Computed properties of Ge3ZrHf2O9 (P4/mmm)

Ge3ZrHf2O9 was built from Pb3ZrTi2O9 (P4/mmm; itself made from PbTiO3 by substitution) by replacing Ti by Hf, then replacing Pb by Ge.

How was it computed?
The geometry is from LDA (VASP, 520 eV cutoff) under symmetry constraints. Single-point runs followed with the hybrid PBE0@PBE (GPAW). Values from the machine-learned potential MACE-MPA-0 follow a separate relaxation.

Computing times, on virtual CPUs of a shared server
Method | k-points | One run
LDA (VASP) | 7×7×2 | not given
TASK (GPAW) | 7×7×2 | 7.5 min on 2 CPUs
PBE0@PBE (GPAW) | 4×4×1 | 2.2 min on 4 CPUs
MACE-MPA-0 | n/a | under 1 s on 1 CPU
One run is the wall time to compute the 15-atom cell from scratch, at fixed geometry with those k-points, plus any analysis of its bands, orbitals and charges, which differs between methods.

A machine-learned potential finds that this structure, once disturbed, distorts and gains at least 346 meV per atom. The PBE0@PBE k-mesh misses a band edge, which was reached by a step of 0.23 eV along the LDA bands.

Where are the atoms?
data_Ge3ZrHf2O9
_symmetry_space_group_name_H-M 'P4/mmm'
_symmetry_Int_Tables_number 123
_cell_length_a 4.039
_cell_length_b 4.039
_cell_length_c 12.121
_cell_angle_alpha 90
_cell_angle_beta 90
_cell_angle_gamma 90
loop_
_atom_site_label
_atom_site_fract_x
_atom_site_fract_y
_atom_site_fract_z
O1 0 0.5 0.1659
O2 0.5 0.5 0
O3 0 0.5 0.5
O4 0.5 0.5 0.3318
Hf1 0.5 0.5 0.166
Zr1 0.5 0.5 0.5
Ge1 0 0 0
Ge2 0 0 0.3312

What does the calculation predict?
Property | Method and value
Band gap (eV) | LDA gives 1.41, PBE0@PBE gives 3.47
Formation energy (eV/atom) | LDA gives −2.454, MACE-MPA-0 gives −2.234
Volume per atom (Å³) | LDA gives 13.18, MACE-MPA-0 gives 14.08
Harmonic-mean hole mass (m_e) | LDA gives 1.61

In LDA the gap is indirect; the valence edge is mainly O p; the conduction edge is mainly Ge p.

What is known of its stability?
At 0 K, LDA finds it unstable, with imaginary vibration at the zone centre (down to 245i cm⁻¹).